Relaxed structures: Sc4InN5

One point defect at a time was put into Sc4InN5: N vacancy (site 3 of 3); Sc vacancy (site 1 of 2); Sc vacancy (site 2 of 2). The perfect cell has 30 atoms. Its lattice was held, and the atoms relaxed.

Sc4InN5 (R-3m), relaxed in r2SCAN (VASP):
{"group": "R-3m", "cell": {"a": 3.219, "c": 39.151}, "sites": [["In", "3b", 0, 0, 0.5], ["N", "3a", 0, 0, 0], ["N", "6c", 0, 0, 0.2018], ["N", "6c", 0, 0, 0.3996], ["Sc", "6c", 0, 0, 0.0995], ["Sc", "6c", 0, 0, 0.3002]]}

A neutral N vacancy (site 3 of 3) in Sc4InN5 (R-3m), 30-atom cell, relaxed in r2SCAN (VASP):
29
Lattice="4.829 -2.788 0 4.829 2.788 0 -1.6097 0.9293 13.0503" pbc="T T T"
Sc 3.214 -1.855 1.29
Sc 1.611 0.926 1.29
Sc 4.833 0.93 1.29
N 1.606 -0.927 2.597
N 4.829 -0.934 2.598
N 3.224 1.861 2.598
Sc -0.001 0.001 3.854
Sc 3.22 0.001 3.875
Sc 6.439 -0.001 3.875
N 3.205 -1.851 5.16
N 1.624 0.938 5.16
N 4.828 0.913 5.16
In 4.829 -0.965 6.512
In 1.578 -0.911 6.51
In 3.251 1.876 6.512
N 3.218 0 7.906
N 6.439 0.001 7.906
Sc 3.133 -1.809 9.214
Sc 4.829 0.83 9.215
Sc 1.696 0.979 9.215
N 1.605 -0.926 10.412
N 4.828 -0.938 10.411
N 3.226 1.863 10.411
Sc 0 0 11.747
Sc 3.22 0 11.798
Sc 6.438 0 11.798
N 3.214 -1.856 13.032
N 1.615 0.931 13.035
N 4.83 0.924 13.035

A neutral N vacancy (site 3 of 3) in Sc4InN5 (R-3m), 30-atom cell, relaxed in PBEsol (VASP):
29
Lattice="4.7972 -2.7697 0 4.7972 2.7697 0 -1.5991 0.9232 12.9488" pbc="T T T"
Sc 3.193 -1.843 1.279
Sc 1.6 0.92 1.279
Sc 4.801 0.924 1.279
N 1.595 -0.921 2.572
N 4.797 -0.929 2.573
N 3.203 1.85 2.573
Sc -0.001 0.001 3.819
Sc 3.199 0.001 3.842
Sc 6.396 -0.001 3.842
N 3.183 -1.838 5.109
N 1.614 0.933 5.109
N 4.796 0.906 5.109
In 4.798 -0.964 6.464
In 1.565 -0.904 6.461
In 3.234 1.866 6.464
N 3.197 -0.001 7.858
N 6.396 0.002 7.858
Sc 3.114 -1.798 9.146
Sc 4.797 0.825 9.148
Sc 1.684 0.973 9.148
N 1.594 -0.92 10.334
N 4.797 -0.932 10.333
N 3.205 1.851 10.333
Sc 0 0 11.659
Sc 3.198 0.001 11.708
Sc 6.396 0 11.708
N 3.192 -1.843 12.929
N 1.604 0.925 12.933
N 4.798 0.918 12.933

A neutral Sc vacancy (site 1 of 2) in Sc4InN5 (R-3m), 30-atom cell, spin-polarized, relaxed in r2SCAN (VASP):
29
Lattice="4.829 -2.788 0 4.829 2.788 0 -1.6097 0.9293 13.0503" pbc="T T T"
Sc 3.22 -1.858 1.288
Sc 1.61 0.929 1.288
N 4.83 -1.06 2.67
N 1.723 -0.864 2.67
N 3.107 1.924 2.669
Sc 3.255 0.02 3.828
Sc 6.405 0.02 3.829
Sc 4.829 2.747 3.828
N 4.83 0.929 5.141
N 3.219 -1.859 5.179
N 1.61 0.929 5.179
In 1.618 -0.925 6.518
In 4.829 -0.939 6.518
In 3.211 1.863 6.521
N 3.224 0.005 7.9
N 6.437 0.001 7.901
N 4.826 2.782 7.9
Sc 3.219 -1.841 9.181
Sc 1.594 0.921 9.181
Sc 4.843 0.921 9.177
N 1.61 -0.929 10.421
N 4.828 -0.93 10.421
N 3.218 1.86 10.467
Sc 3.22 0.044 11.815
Sc 6.477 -0.022 11.815
Sc 4.791 2.766 11.815
N 3.219 -1.725 12.971
N 1.493 0.863 12.971
N 4.944 0.863 12.972

A neutral Sc vacancy (site 1 of 2) in Sc4InN5 (R-3m), 30-atom cell, spin-polarized, relaxed in PBEsol (VASP) (doubtful):
29
Lattice="4.7972 -2.7697 0 4.7972 2.7697 0 -1.5991 0.9232 12.9488" pbc="T T T"
Sc 3.198 -1.846 1.279
Sc 1.598 0.923 1.279
N 4.797 -1.065 2.642
N 1.722 -0.852 2.642
N 3.075 1.917 2.642
Sc 3.235 0.021 3.787
Sc 6.359 0.021 3.787
Sc 4.798 2.727 3.787
N 3.198 -1.846 5.131
N 1.599 0.924 5.131
N 4.797 0.923 5.097
In 1.606 -0.919 6.466
In 4.798 -0.931 6.466
In 3.191 1.85 6.468
N 3.203 0.005 7.855
N 6.397 0 7.855
N 4.796 2.763 7.855
Sc 3.198 -1.831 9.116
Sc 1.586 0.916 9.116
Sc 4.81 0.916 9.113
N 1.599 -0.923 10.343
N 4.797 -0.924 10.343
N 3.197 1.847 10.384
Sc 3.198 0.046 11.729
Sc 6.436 -0.023 11.73
Sc 4.758 2.747 11.729
N 3.198 -1.706 12.866
N 1.477 0.853 12.866
N 4.917 0.854 12.865

A neutral Sc vacancy (site 2 of 2) in Sc4InN5 (R-3m), 30-atom cell, spin-polarized, relaxed in r2SCAN (VASP):
29
Lattice="4.829 -2.788 0 4.829 2.788 0 -1.6097 0.9293 13.0503" pbc="T T T"
N 6.439 0 0.019
N 0 0 0.052
N 3.219 0 0.052
Sc 3.23 -1.853 1.266
Sc 1.61 0.917 1.266
Sc 4.819 0.935 1.272
N 4.83 -0.926 2.6
N 3.22 1.859 2.6
N 6.437 1.856 2.6
Sc 0 0.013 3.885
Sc 3.208 -0.006 3.885
Sc 6.45 -0.007 3.878
N 3.219 -1.858 5.111
N 1.609 0.929 5.111
N 4.829 0.93 5.175
In 4.83 -0.884 6.545
In 3.259 1.836 6.546
In 6.399 1.835 6.545
N 3.114 -0.063 7.816
N 6.545 -0.061 7.814
N 0.001 0.123 7.816
Sc 3.219 -1.859 9.217
Sc 1.61 0.929 9.217
N 4.829 -1.075 10.548
N 1.736 -0.856 10.548
N 3.093 1.931 10.548
Sc 3.262 0.025 11.697
Sc 6.396 0.024 11.697
Sc 4.828 2.738 11.697

A neutral Sc vacancy (site 2 of 2) in Sc4InN5 (R-3m), 30-atom cell, spin-polarized, relaxed in PBEsol (VASP):
29
Lattice="4.7972 -2.7697 0 4.7972 2.7697 0 -1.5991 0.9232 12.9488" pbc="T T T"
N 0 0 0.046
N 3.198 0 0.046
N 6.397 0 0.015
Sc 3.209 -1.841 1.257
Sc 1.599 0.911 1.257
Sc 4.787 0.929 1.262
N 4.799 -0.92 2.571
N 3.199 1.846 2.571
N 6.395 1.844 2.571
Sc 6.407 -0.006 3.849
Sc 0 0.012 3.856
Sc 3.187 -0.006 3.856
N 3.198 -1.847 5.057
N 1.599 0.923 5.057
N 4.797 0.923 5.118
In 4.797 -0.877 6.508
In 3.237 1.824 6.507
In 6.356 1.824 6.508
N 3.094 -0.059 7.772
N 6.499 -0.059 7.772
N -0.001 0.119 7.772
Sc 3.199 -1.846 9.133
Sc 1.599 0.922 9.133
N 4.797 -1.065 10.468
N 1.722 -0.852 10.468
N 3.076 1.917 10.468
Sc 3.24 0.025 11.608
Sc 6.355 0.024 11.607
Sc 4.797 2.721 11.608
